Relaxed structures: Hf2C

In Hf2C, every Hf atom was replaced by Sc or Ti. Each began in the structure of Hf2C, and the atoms and the lattice relaxed within its symmetry.

Hf2C (Fd-3m), relaxed in MS-PBEl (VASP):
{"group": "Fd-3m", "origin": 2, "cell": {"a": 9.219}, "sites": [["C", "16c", 0, 0, 0], ["Hf", "32e", 0.0057, 0.0057, 0.2443]]}

Sc2C (Fd-3m), relaxed in MS-PBEl (VASP):
{"group": "Fd-3m", "origin": 2, "cell": {"a": 9.529}, "sites": [["C", "16c", 0, 0, 0], ["Sc", "32e", 0.008, 0.008, 0.242]]}

Ti2C (Fd-3m), relaxed in MS-PBEl (VASP):
{"group": "Fd-3m", "origin": 2, "cell": {"a": 8.636}, "sites": [["C", "16c", 0, 0, 0], ["Ti", "32e", 0.0056, 0.0056, 0.2444]]}

Sc2C (Fd-3m), held on the lattice of Hf2C, relaxed in r2SCAN (VASP):
{"group": "Fd-3m", "origin": 2, "cell": {"a": 9.23}, "sites": [["C", "16c", 0, 0, 0], ["Sc", "32e", 0.0062, 0.0062, 0.2438]]}

Sc2C (Fd-3m), held on the lattice of Hf2C, relaxed in PBEsol (VASP):
{"group": "Fd-3m", "origin": 2, "cell": {"a": 9.169}, "sites": [["C", "16c", 0, 0, 0], ["Sc", "32e", 0.0064, 0.0064, 0.2436]]}

Sc2C (Fd-3m), held on the lattice of Hf2C, relaxed in MS-PBEl (VASP):
{"group": "Fd-3m", "origin": 2, "cell": {"a": 9.219}, "sites": [["C", "16c", 0, 0, 0], ["Sc", "32e", 0.0053, 0.0053, 0.2447]]}
